Relaxed structures: CsRbS

In CsRbS, every Cs atom was replaced by Li, Na or K. Each began in the structure of CsRbS, and the atoms and the lattice relaxed within its symmetry.

CsRbS (P42/mmc), relaxed in PBEsol+D3 (SIESTA):
{"group": "P4_2/mmc", "cell": {"a": 5.463, "c": 7.719}, "sites": [["Cs", "2e", 0, 0, 0.25], ["Rb", "2f", 0.5, 0.5, 0.25], ["S", "2c", 0, 0.5, 0]]}

LiRbS (P42/mmc), unstable to distortion according to a learned potential, relaxed in HSE06 (VASP):
{"group": "P4_2/mmc", "cell": {"a": 5.072, "c": 7.071}, "sites": [["Li", "2e", 0, 0, 0.25], ["Rb", "2f", 0.5, 0.5, 0.25], ["S", "2c", 0, 0.5, 0]]}

LiRbS (P42/mmc), unstable to distortion according to a learned potential, relaxed in PBEsol (Quantum ESPRESSO):
{"group": "P4_2/mmc", "cell": {"a": 5.024, "c": 6.968}, "sites": [["Li", "2e", 0, 0, 0.25], ["Rb", "2f", 0.5, 0.5, 0.25], ["S", "2c", 0, 0.5, 0]]}

LiRbS (P42/mmc), unstable to distortion according to a learned potential, relaxed in r2SCAN (VASP):
{"group": "P4_2/mmc", "cell": {"a": 5.09, "c": 7.033}, "sites": [["Li", "2e", 0, 0, 0.25], ["Rb", "2f", 0.5, 0.5, 0.25], ["S", "2c", 0, 0.5, 0]]}

LiRbS (P42/mmc), unstable to distortion according to a learned potential, relaxed in PBEsol+D3 (SIESTA):
{"group": "P4_2/mmc", "cell": {"a": 4.989, "c": 6.896}, "sites": [["Li", "2e", 0, 0, 0.25], ["Rb", "2f", 0.5, 0.5, 0.25], ["S", "2c", 0, 0.5, 0]]}

NaRbS (P42/mmc), unstable to distortion according to a learned potential, relaxed in PBEsol (Quantum ESPRESSO):
{"group": "P4_2/mmc", "cell": {"a": 5.136, "c": 7.178}, "sites": [["Na", "2e", 0, 0, 0.25], ["Rb", "2f", 0.5, 0.5, 0.25], ["S", "2c", 0, 0.5, 0]]}

NaRbS (P42/mmc), unstable to distortion according to a learned potential, relaxed in r2SCAN (VASP):
{"group": "P4_2/mmc", "cell": {"a": 5.193, "c": 7.244}, "sites": [["Na", "2e", 0, 0, 0.25], ["Rb", "2f", 0.5, 0.5, 0.25], ["S", "2c", 0, 0.5, 0]]}

NaRbS (P42/mmc), unstable to distortion according to a learned potential, relaxed in PBEsol+D3 (SIESTA):
{"group": "P4_2/mmc", "cell": {"a": 5.087, "c": 7.093}, "sites": [["Na", "2e", 0, 0, 0.25], ["Rb", "2f", 0.5, 0.5, 0.25], ["S", "2c", 0, 0.5, 0]]}

KRbS (P42/mmc), relaxed in HSE06 (VASP):
{"group": "P4_2/mmc", "cell": {"a": 5.389, "c": 7.618}, "sites": [["K", "2e", 0, 0, 0.25], ["Rb", "2f", 0.5, 0.5, 0.25], ["S", "2c", 0, 0.5, 0]]}

KRbS (P42/mmc), relaxed in PBEsol (Quantum ESPRESSO):
{"group": "P4_2/mmc", "cell": {"a": 5.308, "c": 7.501}, "sites": [["K", "2e", 0, 0, 0.25], ["Rb", "2f", 0.5, 0.5, 0.25], ["S", "2c", 0, 0.5, 0]]}

KRbS (P42/mmc), relaxed in PBEsol+D3 (SIESTA):
{"group": "P4_2/mmc", "cell": {"a": 5.241, "c": 7.404}, "sites": [["K", "2e", 0, 0, 0.25], ["Rb", "2f", 0.5, 0.5, 0.25], ["S", "2c", 0, 0.5, 0]]}
